Computed properties of Ta2Mn2Ir3Rh (Fmmm)

This crystal was modelled from TaMnIr2 (P4/mmm) by replacing 25% of the Ir by Rh in an ordered pattern.

The DFT code relaxed the cell in PBEsol, with the DFT code's soft PAW datasets, plane waves to 420 eV, Gaussian smearing of 0.1 eV. A copy was also relaxed with the hybrid HSE06 and the machine-learned potential PET-OMat-S.

Computing times, on virtual CPUs of a shared AMD EPYC server
Method | k-points | One run
PBEsol | 9×9×9 | 1.9 min on 1 CPU
r2SCAN | 9×9×9 | 96 s on 2 CPUs
HSE06 | 7×7×7 | 56 s on 12 CPUs
PET-OMat-S | n/a | under 1 s on 1 CPU
PBEsol+DMFT (w2dynamics) | 8×8×8 | not given
One run is the wall time to compute the 8-atom cell from scratch, at fixed geometry with those k-points, plus any analysis of its bands, orbitals and charges, which differs between methods. DMFT's k-points and times are for primitive cells, which can have fewer atoms, and one run covers its bands and all the iterations of its loop.

The formation energy's elemental references include antiferromagnetic fcc Mn. HSE06 tends to make a metal's bands too wide and its moments too large, so a GGA is often nearer to measurement. The density of states is a broadened average over interpolated bands, and can be 20% or more from the value at the Fermi level itself. Bulk Ta2Mn2Ir3Rh was computed with parallel spins. At its relaxed geometry under PBEsol, the lower of two antiparallel starts ends within 15 meV per magnetic atom, so the true order is left open.

Formation energy (eV/atom): PBEsol gives −0.482, PET-OMat-S gives −0.507
Spin moment per atom (μB): PBEsol gives 0.48, HSE06 gives 0.99
Volume per atom (Å³): PBEsol gives 14.06, PET-OMat-S gives 14.70
Bulk modulus (GPa): PBEsol gives 280, PET-OMat-S gives 208
Density of states within 0.4 eV of E_F (states/eV per atom): PBEsol gives 0.76, HSE06 gives 0.30
Shear modulus (GPa): PBEsol gives 150, PET-OMat-S gives 122

It has no band gap in PBEsol, and the states at the Fermi level are mainly Mn d and Ir d. It has none in HSE06 either. Dynamical mean-field theory (PBEsol+DMFT in w2dynamics; U = 6 eV and J = 0.76 eV on Mn d; U = 4.5 eV and J = 0.67 eV on Rh d) describes the paramagnet at 600 K. Such results depend on U and J. The paramagnet is a bad metal, in which d electrons of Mn scatter too strongly to form quasiparticles, so it has no mass enhancement. It has unscreened d moments of up to 2.2 μB.

At 0 K, PBEsol finds no imaginary vibration at the zone centre, though r2SCAN in a DFT program finds a vibration that is very soft or unstable.

The crystal is orthorhombic (Fmmm). Its primitive cell in extended XYZ format, in Å:
8
Lattice="3.8742 0 3.7488 0 3.8731 3.7488 -3.8742 0 3.7488" pbc="T T T"
Mn -1.937 1.937 3.749
Mn 1.937 1.937 3.749
Ta 0 0 0
Ta 0 0 3.749
Rh 0 1.937 1.874
Ir 0 1.937 5.623
Ir 1.937 0 1.874
Ir -1.937 0 1.874